Relaxed structures: Fe6PtNi

In Fe6PtNi, a fraction x of the Fe atoms was replaced by Cu. Every composition used one cell of 8 atoms with 6 of these sites, and the atoms and the lattice relaxed.

Fe6PtNi (P-6m2), spin-polarized, relaxed in r2SCAN (VASP):
{"group": "P-6m2", "cell": {"a": 5.128, "c": 4.417}, "sites": [["Fe", "3j", 0.167, 0.334, 0], ["Fe", "3k", 0.3413, 0.1706, 0.5], ["Ni", "1e", "2/3", "1/3", 0], ["Pt", "1d", "1/3", "2/3", 0.5]]}

Fe4Cu2PtNi (Amm2), spin-polarized, relaxed in PBEsol (VASP):
{"group": "Amm2", "cell": {"a": 4.152, "b": 5.025, "c": 9.024}, "sites": [["Cu", "2a", 0, 0, 0.1646], ["Cu", "2b", 0.5, 0, 0.8301], ["Fe", "4d", 0, 0.2492, 0.9213], ["Fe", "4e", 0.5, 0.2447, 0.5825], ["Ni", "2a", 0, 0, 0.6664], ["Pt", "2b", 0.5, 0, 0.3314]]}

Fe2Cu4PtNi (Amm2), spin-polarized, relaxed in PBEsol (VASP):
{"group": "Amm2", "cell": {"a": 4.204, "b": 5.096, "c": 8.874}, "sites": [["Cu", "4d", 0, 0.2436, 0.9231], ["Cu", "4e", 0.5, 0.2483, 0.5785], ["Fe", "2a", 0, 0, 0.1706], ["Fe", "2b", 0.5, 0, 0.8247], ["Ni", "2a", 0, 0, 0.6734], ["Pt", "2b", 0.5, 0, 0.3279]]}

FeCu5PtNi (Amm2), spin-polarized, relaxed in PBEsol (VASP):
{"group": "Amm2", "cell": {"a": 4.197, "b": 5.075, "c": 8.895}, "sites": [["Cu", "2b", 0.5, 0, 0.8298], ["Cu", "4d", 0, 0.2442, 0.9221], ["Cu", "4e", 0.5, 0.2462, 0.5799], ["Fe", "2a", 0, 0, 0.1698], ["Ni", "2a", 0, 0, 0.6685], ["Pt", "2b", 0.5, 0, 0.3278]]}

Cu6PtNi (P-6m2), relaxed in PBEsol (VASP):
{"group": "P-6m2", "cell": {"a": 5.115, "c": 4.161}, "sites": [["Cu", "3j", 0.1631, 0.3261, 0], ["Cu", "3k", 0.3363, 0.1681, 0.5], ["Ni", "1e", "2/3", "1/3", 0], ["Pt", "1d", "1/3", "2/3", 0.5]]}
